Computed properties of NaHgF3 (R3c)

The starting structure is a calculated one, made by putting other elements into a structure from the Materials Project or the Crystallography Open Database and relaxing it with the learned potential PET-OMat.

Our DFT code relaxed the cell in HSE06, with our DFT code's soft PAW datasets, plane waves to 420 eV, Gaussian smearing of 0.02 eV. A copy was also relaxed with r2SCAN (our DFT code) and the machine-learned potential PET-MAD-S 1.6.

Computing times, on virtual CPUs of a shared Intel Xeon server
Method | k-points | One run
HSE06 (our DFT code) | 5×5×5 | 3.4 min on 2 CPUs
r2SCAN (our DFT code) | 5×5×5 | 77 s on 1 CPU
MS0 (VASP) | 5×5×5 | not given
r2SCAN+D3(BJ)-ATM (our DFT code) | 5×5×5 | 24 s on 1 CPU
PET-MAD-S 1.6 | n/a | under 1 s on 1 CPU
One run is the wall time to compute the 10-atom cell from scratch, at fixed geometry with those k-points, plus any analysis of its bands, orbitals and charges, which differs between methods.

Spin-orbit coupling is left out of the properties listed below, though the crystal holds Hg.

The crystal is trigonal (R3c). Its primitive cell in POSCAR format:
NaHgF3
1.0
2.9306 1.692 5.1052
-2.9306 1.692 5.1052
0 -3.3839 5.1052
F Na Hg
6 2 2
Direct
0.1886 0.5977 0.8968
0.5977 0.8968 0.1886
0.8968 0.1886 0.5977
0.3968 0.0977 0.6886
0.6886 0.3968 0.0977
0.0977 0.6886 0.3968
0.0006 0.0006 0.0006
0.5006 0.5006 0.5006
0.7872 0.7872 0.7872
0.2872 0.2872 0.2872

Property | HSE06 | r2SCAN | PET-MAD-S 1.6
Band gap (eV) | 3.32 | 2.14 | n/a
Formation energy (eV/atom) | −2.032 | −2.135 | −2.147
Volume per atom (Å³) | 15.19 | 14.69 | 14.62
Bulk modulus (GPa) | n/a | n/a | 42
Harmonic-mean electron mass (m_e) | n/a | 0.491 | n/a

In HSE06 the gap is direct. In GPAW, PBEsol gives a band gap of 1.59 eV (while in our DFT code it gives 1.47 eV). Local-orbital LDA in the program CP2K disagrees on the band gap, giving 1.29 eV.

At 0 K, PBEsol in our DFT code finds no imaginary vibration at the zone centre.